NpCuS2 (P21/c)

NpCuS2 was built from NpCuSe2 (P21/c) by replacing Se by S.

Method
Structure relaxed by PBEsol in the program VASP. Also run on that structure: LDA+SOC (VASP).

Computing times, on virtual CPUs of a shared AMD EPYC server
Method | k-points | One run
PBEsol (VASP) | 5×5×5 | not given
LDA+SOC (VASP) | 5×5×5 | not given
OFR2 (VASP) | 5×5×5 | not given
PBE0-1/3 (our DFT code) | 3×3×3 | 29 min on 12 CPUs
One run is the wall time to compute the 16-atom cell from scratch, at fixed geometry with those k-points, plus any analysis of its bands, orbitals and charges, which differs between methods.

The formation energy's elemental references include the S8 molecule. In compounds of U, Np and Pu the orbital moment opposes the spin and is usually the larger, so a spin moment doesn't compare with a measured moment. Spin-orbit coupling is strong in a 5f shell, and a method leaves it out unless its name or settings say otherwise. PBEsol: Without a Hubbard U, the 5f levels lie too near the Fermi level, and PBEsol's volumes for magnetic 5f compounds are typically 4 to 5% below the measured ones. LDA+SOC: Without a Hubbard U, the 5f levels lie too near the Fermi level. Bulk NpCuS2 was computed with parallel spins. At its relaxed geometry under PBEsol, one antiparallel start ends about 225 meV per magnetic atom higher, and no other order was tried.

Structure
The crystal is monoclinic (P21/c). Its primitive cell in extended XYZ format, in Å:
16
Lattice="6.2256 0 -0.0886 0 6.8866 0 -0.9297 0 6.5448" pbc="T T T"
Cu 0.404 2.315 0.291
Cu 5.357 5.758 2.893
Cu 4.892 4.572 6.165
Cu -0.061 1.129 3.563
S 3.176 5.289 3.249
S 0.327 4.201 1.876
S 1.655 1.846 6.48
S 2.12 1.597 3.207
S 4.969 2.685 4.58
S 5.434 0.758 1.308
S -0.138 6.129 5.148
S 3.641 5.04 -0.023
Np 1.738 6.513 1.287
Np 1.273 3.817 4.56
Np 3.558 0.374 5.169
Np 4.023 3.07 1.897

Properties
Method | Formation energy (eV/atom) | Spin moment per atom (μB) | Volume per atom (Å³)
PBEsol | −0.906 | 1.00 | 17.50
LDA+SOC | n/a | 0.87 | n/a

It has no band gap in PBEsol. PBE0-1/3 typically makes a semiconductor's gap 1.1 eV too wide. The hybrid PBE0-1/3 in our DFT code disagrees on the band gap, giving 2.28 eV. The hybrid HSE06 in the program VASP has no result, as it failed a test of convergence.